Relaxed structures: Al3B5N5P3

One point defect at a time was put into Al3B5N5P3: B vacancy (site 1 of 5); Al vacancy (site 3 of 3); B interstitial. The perfect cell has 32 atoms. Its lattice was held, and the atoms relaxed.

A neutral B vacancy (site 1 of 5) in Al3B5N5P3 (Cm), 32-atom cell, spin-polarized, relaxed in r2SCAN+D3(BJ) (doubtful: the cell, or its vacuum, may be too small for this result):
31
Lattice="0.9986 -3.0178 -4.9646 -0.9986 -3.0178 4.9646 -10.8433 1.5089 -3.5123" pbc="T T T"
Al -9.642 -1.508 -7.962
P -7.608 -1.513 -6.701
B -4.046 -3.009 -5.088
N -9.954 -1.507 -4.752
B -8.419 -1.512 -4.777
N -4.704 -1.505 -4.669
N -2.677 -3.018 -4.292
N -7.758 -2.268 -3.653
N -7.752 -0.76 -3.652
B -5.111 -1.505 -3.337
Al -10.52 -1.508 -2.896
B -3 -3.018 -2.776
B -8.218 -2.809 -2.421
B -8.214 -0.216 -2.421
P -4.898 -3.014 -2.201
P -4.847 -0.002 -2.195
Al 0.169 -4.522 -2.07
Al 0.171 -1.509 -2.07
P -2.163 -4.491 -1.836
P -2.162 -1.543 -1.838
P -8.678 -1.512 -1.138
B -5.05 -3.024 -0.114
N -11.282 -1.506 0.222
N -5.708 -1.513 0.308
Al -2.564 -4.52 0.446
Al -2.563 -1.514 0.444
N -3.672 -3.016 0.682
N -0.758 -4.509 1.03
N -0.759 -1.524 1.029
B -6.095 -1.511 1.641
B -3.936 -3.017 2.207

A neutral B vacancy (site 1 of 5) in Al3B5N5P3 (Cm), 32-atom cell, spin-polarized, relaxed in rVV10 (doubtful: the cell, or its vacuum, may be too small for this result):
31
Lattice="1.0491 -3.0504 -5.0034 -1.0491 -3.0504 5.0034 -10.9838 1.5252 -3.4577" pbc="T T T"
Al -9.76 -1.524 -7.916
P -7.718 -1.522 -6.604
B -4.064 -3.046 -5.117
N -10.072 -1.523 -4.651
N -4.741 -1.523 -4.686
B -8.497 -1.522 -4.589
N -2.694 -3.052 -4.299
N -7.892 -2.567 -3.709
N -7.892 -0.476 -3.707
B -5.169 -1.524 -3.352
B -3.024 -3.052 -2.765
Al -10.705 -1.524 -2.799
B -8.26 -2.92 -2.433
B -8.259 -0.125 -2.431
P -4.944 -3.049 -2.211
P -4.895 -0.006 -2.205
Al 0.183 -4.57 -2.037
Al 0.183 -1.529 -2.038
P -2.178 -4.54 -1.829
P -2.178 -1.564 -1.829
P -8.74 -1.524 -1.172
B -5.119 -3.057 -0.103
N -11.46 -1.524 0.34
N -5.786 -1.533 0.329
Al -2.614 -4.572 0.455
Al -2.615 -1.532 0.456
N -3.737 -3.052 0.716
N -0.795 -4.564 1.077
N -0.794 -1.535 1.077
B -6.194 -1.531 1.666
B -4.01 -3.052 2.256

A neutral B vacancy (site 1 of 5) in Al3B5N5P3 (Cm), 32-atom cell, spin-polarized, relaxed in r2SCAN+D3(BJ)-ATM (doubtful: the cell, or its vacuum, may be too small for this result):
31
Lattice="1.0057 -3.0203 -4.9683 -1.0057 -3.0203 4.9683 -10.9014 1.5102 -3.5111" pbc="T T T"
Al -9.704 -1.509 -7.961
P -7.667 -1.515 -6.702
B -4.051 -3.012 -5.093
B -8.475 -1.512 -4.771
N -10.013 -1.507 -4.747
N -4.712 -1.506 -4.674
N -2.683 -3.02 -4.296
N -7.812 -2.269 -3.649
N -7.804 -0.761 -3.645
B -5.119 -1.506 -3.343
Al -10.587 -1.509 -2.892
B -3.009 -3.02 -2.779
B -8.277 -2.813 -2.418
B -8.274 -0.219 -2.415
P -4.91 -3.016 -2.207
P -4.857 -0.002 -2.201
Al 0.166 -4.524 -2.068
Al 0.167 -1.51 -2.068
P -2.17 -4.493 -1.838
P -2.17 -1.545 -1.839
P -8.749 -1.516 -1.138
B -5.062 -3.026 -0.116
N -11.362 -1.507 0.229
N -5.719 -1.514 0.306
Al -2.575 -4.524 0.446
Al -2.575 -1.515 0.444
N -3.684 -3.019 0.682
N -0.769 -4.513 1.033
N -0.769 -1.525 1.033
B -6.11 -1.512 1.638
B -3.949 -3.019 2.208

A neutral Al vacancy (site 3 of 3) in Al3B5N5P3 (Cm), 32-atom cell, spin-polarized, relaxed in r2SCAN+D3(BJ):
31
Lattice="0.9986 -3.0178 -4.9646 -0.9986 -3.0178 4.9646 -10.8433 1.5089 -3.5123" pbc="T T T"
Al -9.568 -1.47 -7.939
P -7.518 -1.482 -6.505
N -9.963 -1.508 -4.757
B -8.399 -1.502 -4.674
N -5.064 -1.16 -4.518
N -2.819 -2.893 -4.179
N -8.024 -3.005 -3.997
N -8.048 0.024 -3.978
B -5.279 -1.446 -3.23
Al -10.574 -1.513 -2.971
B -2.989 -2.966 -2.712
B -8.193 -3.004 -2.604
B -8.19 0.02 -2.591
Al 0.202 -4.51 -2.139
P -4.922 -2.962 -2.083
Al 0.166 -1.498 -2.038
P -4.856 -0.016 -2.001
P -2.138 -4.528 -1.87
P -8.529 -1.503 -1.552
P -2.144 -1.537 -1.646
B -5.179 -3.024 0.048
B -4.859 -0.407 -0.021
N -10.967 -1.48 0.202
B -9.4 -1.486 0.29
Al -2.576 -4.538 0.422
N -5.686 -1.559 0.488
N -3.829 -3.192 0.795
N -0.758 -4.513 1.044
N -0.474 -1.488 1.061
B -6.09 -1.494 1.831
B -3.959 -3.078 2.236

A neutral Al vacancy (site 3 of 3) in Al3B5N5P3 (Cm), 32-atom cell, spin-polarized, relaxed in rVV10:
31
Lattice="1.0491 -3.0504 -5.0034 -1.0491 -3.0504 5.0034 -10.9838 1.5252 -3.4577" pbc="T T T"
Al -9.671 -1.489 -7.897
P -7.582 -1.508 -6.42
N -10.084 -1.527 -4.686
B -8.509 -1.527 -4.588
N -5.109 -1.143 -4.572
N -2.834 -2.909 -4.229
N -8.145 -3.047 -3.889
N -8.164 0.016 -3.867
B -5.333 -1.448 -3.278
Al -10.719 -1.535 -2.885
B -2.993 -2.989 -2.746
B -8.318 -3.046 -2.482
B -8.308 0.01 -2.466
Al 0.216 -4.564 -2.132
P -4.972 -2.988 -2.136
Al 0.164 -1.52 -2.036
P -4.894 -0.01 -2.046
P -2.151 -4.571 -1.905
P -2.169 -1.553 -1.654
P -8.656 -1.529 -1.432
B -5.251 -3.048 0.023
B -4.908 -0.412 -0.048
N -11.14 -1.505 0.311
Al -2.621 -4.579 0.395
B -9.559 -1.508 0.416
N -5.746 -1.569 0.47
N -3.899 -3.234 0.792
N -0.787 -4.564 1.062
N -0.472 -1.508 1.099
B -6.174 -1.502 1.819
B -4.022 -3.112 2.247

A neutral Al vacancy (site 3 of 3) in Al3B5N5P3 (Cm), 32-atom cell, spin-polarized, relaxed in r2SCAN+D3(BJ)-ATM:
31
Lattice="1.0057 -3.0203 -4.9683 -1.0057 -3.0203 4.9683 -10.9014 1.5102 -3.5111" pbc="T T T"
Al -9.627 -1.474 -7.941
P -7.58 -1.486 -6.508
N -10.023 -1.511 -4.755
B -8.458 -1.506 -4.671
N -5.075 -1.153 -4.521
N -2.825 -2.893 -4.182
N -8.084 -3.01 -3.993
N -8.107 0.021 -3.975
B -5.291 -1.443 -3.235
Al -10.638 -1.517 -2.97
B -2.996 -2.969 -2.715
B -8.254 -3.008 -2.6
B -8.252 0.018 -2.587
Al 0.2 -4.516 -2.139
P -4.933 -2.961 -2.086
Al 0.165 -1.501 -2.04
P -4.865 -0.013 -2.004
P -2.144 -4.531 -1.871
P -2.148 -1.539 -1.65
P -8.593 -1.506 -1.548
B -5.193 -3.023 0.05
B -4.87 -0.406 -0.021
N -11.035 -1.484 0.208
B -9.466 -1.489 0.297
Al -2.588 -4.539 0.422
N -5.699 -1.557 0.488
N -3.843 -3.193 0.796
N -0.767 -4.519 1.044
N -0.48 -1.493 1.063
B -6.103 -1.492 1.83
B -3.973 -3.08 2.238

A neutral B interstitial in Al3B5N5P3 (Cm), 32-atom cell, spin-polarized, relaxed in r2SCAN+D3(BJ):
33
Lattice="0.9986 -3.0178 -4.9646 -0.9986 -3.0178 4.9646 -10.8433 1.5089 -3.5123" pbc="T T T"
Al -9.508 -1.613 -7.859
P -7.543 -1.573 -6.513
B -4.01 -2.856 -5.036
N -9.927 -1.621 -4.711
B -8.348 -1.615 -4.637
N -4.549 -1.534 -4.488
N -2.567 -3.104 -4.328
N -8.005 -3.126 -3.988
N -7.963 -0.107 -3.937
B -5.259 -1.271 -3.297
B -4.704 -4.003 -3.029
Al -10.566 -1.617 -2.931
B -2.99 -3.292 -2.827
B -7.869 -3.083 -2.528
B -8.149 -0.086 -2.538
P -5.904 -2.689 -2.23
P -4.739 0.256 -2.196
Al 0.244 -4.644 -2.036
Al 0.146 -1.639 -2
P -2.045 -4.65 -1.789
P -2.245 -1.809 -1.792
P -8.672 -1.602 -1.576
B -5.597 -2.126 -0.381
B -4.774 -3.347 0.305
N -10.952 -1.636 0.268
B -9.357 -1.611 0.33
N -5.872 -0.99 0.395
Al -2.423 -4.679 0.481
Al -2.514 -1.613 0.47
N -3.441 -3.181 0.868
N -0.7 -1.6 1.048
N -0.67 -4.643 1.1
B -3.812 -3.192 2.415

A neutral B interstitial in Al3B5N5P3 (Cm), 32-atom cell, spin-polarized, relaxed in rVV10 (doubtful):
33
Lattice="1.0491 -3.0504 -5.0034 -1.0491 -3.0504 5.0034 -10.9838 1.5252 -3.4577" pbc="T T T"
Al -9.604 -1.626 -7.827
P -7.622 -1.585 -6.466
B -4.018 -2.884 -5.063
N -10.051 -1.634 -4.658
B -8.458 -1.638 -4.576
N -4.582 -1.557 -4.5
N -2.567 -3.135 -4.344
N -8.123 -3.156 -3.918
N -8.073 -0.109 -3.853
B -5.314 -1.297 -3.307
B -4.736 -4.042 -3.031
Al -10.705 -1.632 -2.856
B -3.008 -3.33 -2.832
B -7.961 -3.116 -2.445
B -8.267 -0.087 -2.448
P -5.976 -2.73 -2.231
P -4.787 0.256 -2.208
Al 0.251 -4.69 -2.043
Al 0.162 -1.652 -2.01
P -2.056 -4.705 -1.805
P -2.261 -1.823 -1.808
P -8.795 -1.624 -1.486
B -5.675 -2.156 -0.364
B -4.853 -3.39 0.319
N -11.124 -1.648 0.358
B -9.513 -1.608 0.43
N -5.919 -1.009 0.409
Al -2.462 -4.728 0.47
Al -2.556 -1.632 0.456
N -3.506 -3.216 0.868
N -0.697 -4.689 1.11
N -0.723 -1.616 1.061
B -3.887 -3.224 2.438

A neutral B interstitial in Al3B5N5P3 (Cm), 32-atom cell, spin-polarized, relaxed in r2SCAN+D3(BJ)-ATM:
33
Lattice="1.0057 -3.0203 -4.9683 -1.0057 -3.0203 4.9683 -10.9014 1.5102 -3.5111" pbc="T T T"
Al -9.565 -1.612 -7.861
P -7.598 -1.569 -6.514
B -4.016 -2.861 -5.038
N -9.987 -1.62 -4.71
B -8.405 -1.612 -4.634
N -4.557 -1.539 -4.486
N -2.572 -3.108 -4.328
N -8.061 -3.125 -3.985
N -8.024 -0.103 -3.932
B -5.271 -1.28 -3.296
B -4.72 -4.008 -3.031
Al -10.627 -1.617 -2.928
B -2.998 -3.295 -2.827
B -7.916 -3.083 -2.524
B -8.21 -0.083 -2.533
P -5.935 -2.696 -2.234
P -4.751 0.252 -2.199
Al 0.241 -4.645 -2.037
Al 0.146 -1.638 -2.001
P -2.052 -4.655 -1.792
P -2.251 -1.809 -1.794
P -8.728 -1.603 -1.572
B -5.617 -2.132 -0.382
B -4.79 -3.353 0.305
N -11.019 -1.634 0.272
B -9.421 -1.61 0.337
N -5.885 -0.993 0.395
Al -2.435 -4.684 0.481
Al -2.524 -1.616 0.469
N -3.456 -3.184 0.865
N -0.706 -1.6 1.049
N -0.679 -4.645 1.1
B -3.828 -3.194 2.415
